Crystal record: TaNb2W3Al2 (C2)

This crystal was modelled from Ta3W3Al2 (R32; itself made from Nb3Mo3Al2 by substitution) by replacing 66.7% of the Ta by Nb in an ordered pattern.

How was it computed?
We optimised the atoms and lattice with plane-wave r2SCAN in VASP, keeping the symmetry. For comparison we relaxed it with the machine-learned potential PET-OMAD-S.

Computing times, on virtual CPUs of a shared Intel Xeon server
Method | k-points | One run
r2SCAN (VASP) | 7×7×7 | 3.3 min on 4 CPUs
SCAN (VASP) | 7×7×7 | 4.5 min on 2 CPUs
PET-OMAD-S | n/a | under 1 s on 1 CPU
One run is the wall time to compute the 8-atom cell from scratch, at fixed geometry with those k-points, plus any analysis of its bands, orbitals and charges, which differs between methods.

The density of states is a broadened average over interpolated bands, and can be 20% or more from the value at the Fermi level itself.

Where are the atoms?
data_TaNb2W3Al2
_symmetry_space_group_name_H-M 'C2'
_symmetry_Int_Tables_number 5
_cell_length_a 7.154
_cell_length_b 7.172
_cell_length_c 5.092
_cell_angle_alpha 90
_cell_angle_beta 90.35
_cell_angle_gamma 90
loop_
_atom_site_label
_atom_site_fract_x
_atom_site_fract_y
_atom_site_fract_z
Al1 0.2492 0.0002 0.2483
Nb1 0.1265 0.3736 0.247
Ta1 0 0.7555 0.5
W1 0.1248 0.124 0.7504
W2 0 0.7489 0

What does the calculation predict?
Property | Method and value
Formation energy (eV/atom) | r2SCAN gives −0.145, PET-OMAD-S gives −0.101
Volume per atom (Å³) | r2SCAN gives 16.33, PET-OMAD-S gives 16.06
Bulk modulus (GPa) | PET-OMAD-S gives 196
Density of states within 0.4 eV of E_F (states/eV per atom) | r2SCAN gives 0.89

It has no band gap in r2SCAN, and the states at the Fermi level are mainly W d and Nb d.

What is known of its stability?
At 0 K, PET-OMAD-S finds no imaginary vibration in a supercell of 64 atoms.